Relaxed structures: TiMo6

Biaxial strain was applied to TiMo6 in the (010) plane. Positive strain is tensile. Indices refer to the conventional cell of the ordered crystal (Fmmm). On the cubic axes of the simpler crystal in which Ti and Mo aren't told apart, (010) is of the type {110}. The atoms and the rest of the lattice relaxed, so that the only stress is the imposed one.

TiMo6 (Fmmm), -0.8% biaxial strain in the (010) plane, relaxed in PBEsol (VASP):
{"group": "Fmmm", "cell": {"a": 3.101, "b": 4.494, "c": 30.585}, "sites": [["Mo", "8i", 0, 0, 0.1424], ["Mo", "8i", 0, 0, 0.2859], ["Mo", "8i", 0, 0, 0.4285], ["Ti", "4a", 0, 0, 0]]}

TiMo6 (Fmmm), -1.6% biaxial strain in the (010) plane, relaxed in PBEsol (VASP):
{"group": "Fmmm", "cell": {"a": 3.076, "b": 4.528, "c": 30.339}, "sites": [["Mo", "8i", 0, 0, 0.1422], ["Mo", "8i", 0, 0, 0.2859], ["Mo", "8i", 0, 0, 0.4286], ["Ti", "4a", 0, 0, 0]]}

TiMo6 (Fmmm), -2.4% biaxial strain in the (010) plane, relaxed in PBEsol (VASP):
{"group": "Fmmm", "cell": {"a": 3.051, "b": 4.561, "c": 30.092}, "sites": [["Mo", "8i", 0, 0, 0.1421], ["Mo", "8i", 0, 0, 0.286], ["Mo", "8i", 0, 0, 0.4288], ["Ti", "4a", 0, 0, 0]]}

TiMo6 (Fmmm), -2.4% biaxial strain in the (010) plane, other dimensions held, relaxed in PBEsol (VASP):
{"group": "Fmmm", "cell": {"a": 3.051, "b": 4.461, "c": 30.092}, "sites": [["Mo", "8i", 0, 0, 0.142], ["Mo", "8i", 0, 0, 0.286], ["Mo", "8i", 0, 0, 0.4291], ["Ti", "4a", 0, 0, 0]]}
